Relaxed structures: Cs2Na2Sb2O5

Biaxial strain was applied to Cs2Na2Sb2O5 in the (010) plane. Positive strain is tensile. Indices refer to the conventional cell of the ordered crystal (Cm). The atoms and the rest of the lattice relaxed, so that the only stress is the imposed one.

Cs2Na2Sb2O5 (Cm), -1% biaxial strain in the (010) plane, relaxed in PBE (VASP):
{"group": "Cm", "cell": {"a": 10.561, "b": 6.841, "c": 7.749, "beta": 93.05}, "sites": [["Cs", "2a", 0.0616, 0, 0.9844], ["Cs", "2a", 0.4833, 0.5, 0.4977], ["Na", "2a", 0.2285, 0.5, 0.79], ["Na", "2a", 0.411, 0, 0.0578], ["O", "2a", 0.0414, 0.5, 0.6056], ["O", "4b", 0.0312, 0.29, 0.2443], ["O", "4b", 0.3485, 0.2154, 0.8165], ["Sb", "2a", 0.1213, 0.5, 0.3633], ["Sb", "2a", 0.3505, 0, 0.6509]]}

Cs2Na2Sb2O5 (Cm), +1% biaxial strain in the (010) plane, relaxed in PBE (VASP):
{"group": "Cm", "cell": {"a": 10.774, "b": 6.801, "c": 7.905, "beta": 93.05}, "sites": [["Cs", "2a", 0.0597, 0, 0.9865], ["Cs", "2a", 0.4814, 0.5, 0.4973], ["Na", "2a", 0.2309, 0.5, 0.7814], ["Na", "2a", 0.4128, 0, 0.0572], ["O", "2a", 0.0399, 0.5, 0.6038], ["O", "4b", 0.0286, 0.289, 0.246], ["O", "4b", 0.3526, 0.217, 0.8171], ["Sb", "2a", 0.1165, 0.5, 0.3639], ["Sb", "2a", 0.3532, 0, 0.655]]}

Cs2Na2Sb2O5 (Cm), +2% biaxial strain in the (010) plane, relaxed in PBE (VASP):
{"group": "Cm", "cell": {"a": 10.881, "b": 6.783, "c": 7.983, "beta": 93.05}, "sites": [["Cs", "2a", 0.0584, 0, 0.9878], ["Cs", "2a", 0.4804, 0.5, 0.4969], ["Na", "2a", 0.2324, 0.5, 0.7776], ["Na", "2a", 0.4136, 0, 0.057], ["O", "2a", 0.0394, 0.5, 0.6029], ["O", "4b", 0.0272, 0.2886, 0.2469], ["O", "4b", 0.3548, 0.2177, 0.8172], ["Sb", "2a", 0.1141, 0.5, 0.364], ["Sb", "2a", 0.3547, 0, 0.6568]]}

Cs2Na2Sb2O5 (Cm), +2% biaxial strain in the (010) plane, other dimensions held, relaxed in PBE (VASP):
{"group": "Cm", "cell": {"a": 10.881, "b": 6.82, "c": 7.983, "beta": 93.05}, "sites": [["Cs", "2a", 0.0577, 0, 0.9888], ["Cs", "2a", 0.4809, 0.5, 0.4964], ["Na", "2a", 0.233, 0.5, 0.7772], ["Na", "2a", 0.414, 0, 0.0566], ["O", "2a", 0.0394, 0.5, 0.6031], ["O", "4b", 0.027, 0.2895, 0.2472], ["O", "4b", 0.3546, 0.217, 0.8169], ["Sb", "2a", 0.1139, 0.5, 0.3642], ["Sb", "2a", 0.3547, 0, 0.6567]]}
